Crystal record: Ba2RhCu2 (R-3m)

The starting structure is a calculated one from the Alexandria database (agm005869837).

Method
We optimised the atoms and lattice with plane-wave r2SCAN in our DFT code, keeping the symmetry. For comparison we relaxed it with the hybrid HSE06 (our DFT code).

Computing times, on virtual CPUs of a shared AMD EPYC server
Method | k-points | One run
r2SCAN (our DFT code) | 9×9×9 | 76 s on 1 CPU
r2SCAN+SOC (our DFT code) | 9×9×9 | 84 s on 2 CPUs
HSE06 (our DFT code) | 7×7×7 | 39 s on 6 CPUs
HSE12 (our DFT code) | 7×7×7 | 38 s on 6 CPUs
One run is the wall time to compute the 5-atom cell from scratch, at fixed geometry with those k-points, plus any analysis of its bands, orbitals and charges, which differs between methods.

The plasma energy is the unscreened one, from the bands' slopes on the Fermi surface, which was sampled on a fine grid of its own, and not on the k-mesh. It is not the plasmon's energy, which is shifted by transitions between bands. Among metals that have been measured, Drude fits to optical data mostly come within 10% of such values for simple and noble metals. They are up to about 40% lower for transition metals and their compounds, and lower still for strongly correlated ones. The mean over directions is a root mean square. The product ρλ of resistivity and mean free path follows from the Fermi surface alone, which was sampled on a fine grid of its own, and not on the k-mesh. It assumes one mean free path λ for all electrons, and gives neither ρ nor λ by itself. The smaller it is, the less resistivity a thin film's or wire's surfaces add. As a guide to real films it is rough: among metals that have been measured, fits to resistivity against thickness match it for some, and are larger for most, at times tenfold. The mean over directions is a harmonic one. HSE06 tends to make a metal's bands too wide and its moments too large, so a GGA is often nearer to measurement.

Structure
Trigonal, R-3m (No. 166, hexagonal axes), with a = 4.342 Å, c = 28.373 Å
Cu 6c (0, 0, 0.3197)
Rh 3a (0, 0, 0)
Ba 6c (0, 0, 0.4223)

Properties
Property | Method and value
Formation energy (eV/atom) | r2SCAN gives −0.102, HSE06 gives −0.121
Volume per atom (Å³) | r2SCAN gives 30.88, HSE06 gives 31.93
Drude plasma energy (mean over directions), in eV | r2SCAN gives 3.00
Resistivity times mean free path, ρλ (mean over directions), in 10⁻¹⁶ Ω m² | r2SCAN gives 22.0

It has no band gap in r2SCAN. It has none in HSE06 or HSE12 either. Local-orbital PBEsol in the program SIESTA disagrees on the volume per atom, giving 28.33 Å³.

Stability
At 0 K, PBEsol in our DFT code finds an imaginary vibration in a supercell of 320 atoms, which may only come from too few k-points.